Relaxed structures: RbPO3

Films of RbPO3 were cut with (001) or (100) faces. Each has the bulk's composition, and bare surfaces. The in-plane lattice was held at the bulk's, and all atoms relaxed.

RbPO3 (P21/c), relaxed in r2SCAN+D3(BJ)-ATM:
{"group": "P2_1/c", "cell": {"a": 6.439, "b": 4.211, "c": 13.044, "beta": 113.0}, "sites": [["O", "4e", 0.1503, 0.647, 0.6765], ["O", "4e", 0.3637, 0.1615, 0.0772], ["O", "4e", 0.4336, 0.2454, 0.7816], ["P", "4e", 0.3601, 0.0061, 0.1788], ["Rb", "4e", 0.1856, 0.6417, 0.9087]]}

The (001) surface of RbPO3 (P21/c), 12.0 Å film, relaxed in HSE06:
20
Lattice="6.5823 0 0 0 4.2761 0 0 0 23.1924" pbc="T T F"
O 2.259 0.706 6.5
Rb 4.911 1.754 6.762
O 0.162 3.818 7.498
P 1.546 0.081 7.629
O 2.557 3.242 8.213
O 1.435 1.104 8.892
P 2.503 2.184 9.42
O 3.87 1.596 9.476
Rb 5.687 3.742 10.471
O 1.913 2.788 10.641
O 5.978 1.488 12.551
Rb 2.203 0.534 12.721
O 4.02 2.68 13.716
P 5.388 2.092 13.773
O 6.456 3.172 14.301
O 5.334 1.034 14.979
P 6.344 4.195 15.563
O 1.146 0.458 15.694
Rb 2.98 2.522 16.43
O 5.632 3.57 16.692

The (001) surface of RbPO3 (P21/c), 12.0 Å film, relaxed in PBEsol:
20
Lattice="6.4864 0 0 0 4.2425 0 0 0 23.1924" pbc="T T F"
O 2.173 0.72 6.522
Rb 4.816 1.684 6.826
O 0.1 3.737 7.554
P 1.485 0.067 7.665
O 2.543 3.207 8.231
O 1.357 1.087 8.95
O 3.832 1.534 9.509
P 2.466 2.155 9.462
Rb 5.599 3.678 10.482
O 1.891 2.787 10.689
O 5.884 1.456 12.503
Rb 2.177 0.565 12.71
P 5.309 2.088 13.731
O 3.944 2.709 13.683
O 6.418 3.156 14.243
O 5.232 1.035 14.961
P 6.291 4.175 15.528
O 1.189 0.506 15.638
Rb 2.959 2.558 16.366
O 5.602 3.522 16.67

The (001) surface of RbPO3 (P21/c), 12.0 Å film, relaxed in r2SCAN:
20
Lattice="6.4927 0 0 0 4.2321 0 0 0 23.1924" pbc="T T F"
O 2.15 0.705 6.519
Rb 4.82 1.672 6.788
O 0.108 3.71 7.564
P 1.481 0.057 7.665
O 2.537 3.196 8.229
O 1.364 1.082 8.934
P 2.466 2.143 9.448
O 3.82 1.518 9.494
Rb 5.598 3.666 10.483
O 1.901 2.773 10.67
O 5.882 1.459 12.522
Rb 2.185 0.566 12.709
P 5.317 2.089 13.744
O 3.963 2.714 13.698
O 6.419 3.15 14.258
O 5.246 1.036 14.964
P 6.302 4.176 15.527
O 1.182 0.522 15.628
Rb 2.963 2.56 16.404
O 5.633 3.527 16.673

The (001) surface of RbPO3 (P21/c), 12.0 Å film, relaxed in r2SCAN+D3(BJ)-ATM:
20
Lattice="6.4395 0 0 0 4.2099 0 0 0 23.1924" pbc="T T F"
O 2.086 0.704 6.529
Rb 4.76 1.642 6.792
O 0.07 3.67 7.596
P 1.438 0.05 7.683
O 2.508 3.177 8.235
O 1.327 1.073 8.953
O 3.787 1.493 9.498
P 2.438 2.127 9.458
Rb 5.539 3.635 10.492
O 1.887 2.766 10.681
O 5.833 1.444 12.512
Rb 2.18 0.575 12.7
P 5.281 2.083 13.735
O 3.932 2.717 13.695
O 6.393 3.136 14.24
O 5.211 1.033 14.957
P 6.281 4.16 15.509
O 1.21 0.54 15.597
Rb 2.96 2.567 16.4
O 5.633 3.506 16.664

The (100) surface of RbPO3 (P21/c), 11.9 Å film, relaxed in HSE06:
40
Lattice="13.3179 0 0 0 4.2761 0 0 0 23.1332" pbc="T T F"
O 4.502 2.631 6.462
O 11.161 3.783 6.462
Rb 1.647 2.817 6.791
Rb 8.306 3.597 6.791
P 11.786 0.132 7.642
O 13.16 0.71 7.601
O 6.501 1.428 7.601
P 5.127 2.006 7.642
O 4.054 0.921 8.176
O 10.713 1.217 8.176
O 5.174 3.057 8.886
O 11.833 3.357 8.886
P 10.731 2.288 9.369
O 9.369 2.891 9.383
O 2.71 3.523 9.383
P 4.072 4.126 9.369
Rb 7.533 0.579 10.458
Rb 0.874 1.559 10.458
O 4.615 0.452 10.616
O 11.274 1.686 10.616
O 7.271 2.59 12.517
O 0.612 3.824 12.517
Rb 4.353 2.717 12.675
Rb 11.012 3.697 12.675
P 1.155 0.15 13.764
O 2.517 0.753 13.75
O 9.176 1.385 13.75
P 7.814 1.988 13.764
O 6.713 0.919 14.248
O 0.054 1.219 14.248
O 7.832 3.059 14.957
O 1.173 3.355 14.957
P 0.101 2.27 15.492
O 12.044 2.848 15.532
O 5.385 3.566 15.532
P 6.76 4.144 15.492
Rb 10.239 0.679 16.342
Rb 3.58 1.459 16.342
O 7.384 0.493 16.671
O 0.725 1.645 16.671

The (100) surface of RbPO3 (P21/c), 11.9 Å film, relaxed in PBEsol:
40
Lattice="13.1068 0 0 0 4.2425 0 0 0 23.1332" pbc="T T F"
O 4.466 2.647 6.49
O 11.02 3.716 6.49
Rb 1.644 2.823 6.855
Rb 8.198 3.541 6.855
P 11.626 0.129 7.677
O 12.999 0.739 7.651
O 6.445 1.383 7.651
P 5.072 1.992 7.677
O 3.956 0.916 8.189
O 10.51 1.205 8.189
O 5.135 3.036 8.948
O 11.689 3.328 8.948
P 10.554 2.263 9.414
O 9.193 2.893 9.433
O 2.64 3.471 9.433
P 4.001 4.1 9.414
Rb 7.415 0.602 10.469
Rb 0.862 1.519 10.469
O 4.54 0.497 10.658
O 11.093 1.625 10.658
O 7.158 2.618 12.475
O 0.605 3.746 12.475
Rb 4.282 2.723 12.664
Rb 10.836 3.64 12.664
P 1.143 0.142 13.719
O 2.505 0.772 13.7
O 9.058 1.35 13.7
P 7.697 1.979 13.719
O 6.562 0.915 14.185
O 0.009 1.207 14.185
O 7.741 3.038 14.944
O 1.188 3.326 14.944
P 0.072 2.25 15.456
O 11.806 2.86 15.482
O 5.253 3.504 15.482
P 6.626 4.114 15.456
Rb 10.053 0.701 16.278
Rb 3.5 1.42 16.278
O 7.232 0.526 16.643
O 0.678 1.595 16.643

The (100) surface of RbPO3 (P21/c), 11.9 Å film, relaxed in r2SCAN:
40
Lattice="13.1383 0 0 0 4.2321 0 0 0 23.1332" pbc="T T F"
O 4.52 2.687 6.498
O 11.09 3.661 6.498
Rb 1.659 2.767 6.837
Rb 8.228 3.581 6.837
P 11.672 0.081 7.688
O 13.033 0.694 7.677
O 6.464 1.422 7.677
P 5.102 2.035 7.688
O 3.988 0.967 8.192
O 10.557 1.149 8.192
O 5.149 3.082 8.946
O 11.718 3.267 8.946
P 10.586 2.209 9.406
O 9.236 2.843 9.413
O 2.667 3.505 9.413
P 4.017 4.139 9.406
Rb 7.449 0.6 10.472
Rb 0.88 1.516 10.472
O 4.536 0.542 10.649
O 11.105 1.574 10.649
O 7.19 2.659 12.484
O 0.62 3.69 12.484
Rb 4.277 2.716 12.661
Rb 10.846 3.632 12.661
P 1.14 0.093 13.727
O 2.49 0.727 13.72
O 9.059 1.389 13.72
P 7.709 2.023 13.727
O 6.577 0.965 14.187
O 0.008 1.151 14.187
O 7.738 3.083 14.941
O 1.169 3.265 14.941
P 0.054 2.197 15.445
P 6.623 4.151 15.445
O 11.831 2.81 15.457
O 5.262 3.538 15.457
Rb 10.067 0.651 16.296
Rb 3.498 1.465 16.296
O 7.205 0.571 16.635
O 0.636 1.545 16.635

The (100) surface of RbPO3 (P21/c), 11.9 Å film, relaxed in r2SCAN+D3(BJ)-ATM:
40
Lattice="13.0433 0 0 0 4.2099 0 0 0 23.1332" pbc="T T F"
O 4.52 2.693 6.512
O 11.041 3.622 6.512
Rb 1.662 2.75 6.844
Rb 8.184 3.564 6.844
P 11.608 0.07 7.707
O 12.964 0.692 7.702
O 6.443 1.413 7.702
P 5.086 2.035 7.707
O 3.962 0.973 8.199
O 10.484 1.131 8.199
O 5.129 3.077 8.966
O 11.651 3.238 8.966
P 10.512 2.187 9.418
O 9.167 2.827 9.422
O 2.645 3.487 9.422
P 3.991 4.128 9.418
Rb 7.403 0.605 10.477
Rb 0.882 1.5 10.477
O 4.5 0.562 10.659
O 11.022 1.542 10.659
O 7.141 2.667 12.474
O 0.619 3.647 12.474
Rb 4.238 2.71 12.656
Rb 10.759 3.604 12.656
P 1.129 0.082 13.715
O 2.474 0.722 13.711
O 8.996 1.383 13.711
P 7.65 2.023 13.715
O 6.512 0.972 14.167
O 13.033 1.133 14.167
O 7.679 3.078 14.934
O 1.157 3.236 14.934
P 0.033 2.175 15.427
O 11.72 2.796 15.431
O 5.198 3.518 15.431
P 6.555 4.14 15.427
Rb 9.979 0.645 16.289
Rb 3.457 1.46 16.289
O 7.121 0.588 16.621
O 0.6 1.517 16.621
